NaFeHf2O6 (I-42m)

This crystal was modelled from NaBiHf2O6 (I-42m; itself made from SrTiO3 by substitution) by replacing Bi by Fe.

Method
VASP relaxed the cell in PBEsol, with PBE PAW potentials (O, Na_pv, Fe, Hf_pv), a 520 eV cutoff, Gaussian smearing of 0.02 eV. A copy was also relaxed with the machine-learned potential PET-OMat-S.

Computing times, on virtual CPUs of a shared server
Method | k-points | One run
PBEsol (VASP) | 6×6×6 | 2.7 min on 2 CPUs
PET-OMat-S | n/a | under 1 s on 1 CPU
One run is the wall time to compute the 10-atom cell from scratch, at fixed geometry with those k-points, plus any analysis of its bands, orbitals and charges, which differs between methods.

A machine-learned potential finds that this structure, once disturbed, distorts and gains at least 193 meV per atom. Bulk NaFeHf2O6 was computed with parallel spins. At its relaxed geometry under PBEsol, one antiparallel start ends about 70 meV per magnetic atom lower, so the moment, gap and stability given are not the ground state's.

Structure
The crystal is tetragonal (I-42m). Its primitive cell in extended XYZ format, in Å:
10
Lattice="-2.7213 2.7213 4.04 2.7213 -2.7213 4.04 2.7213 2.7213 -4.04" pbc="T T T"
O 1.827 1.827 1.614
O 0.895 -0.895 2.426
O -0.895 0.895 2.426
O 0.895 0.895 5.654
O 0 2.721 0
O 2.721 0 0
Na 0 0 0
Hf 0 2.721 2.02
Hf 2.721 0 2.02
Fe 0 0 4.04

Fe has 4 O at 2.05 Å.

Stability
At 0 K, PET-OMat-S finds it unstable, with imaginary vibration at the zone centre (down to 236i cm⁻¹).

Properties
Property | PBEsol | PET-OMat-S
Band gap (eV) | 0.21 | n/a
Formation energy (eV/atom) | −2.551 | n/a
Spin moment per atom (μB) | 0.50 | n/a
Volume per atom (Å³) | 11.97 | 12.34

The PBEsol gap is so narrow that the bands may be crossed or inverted.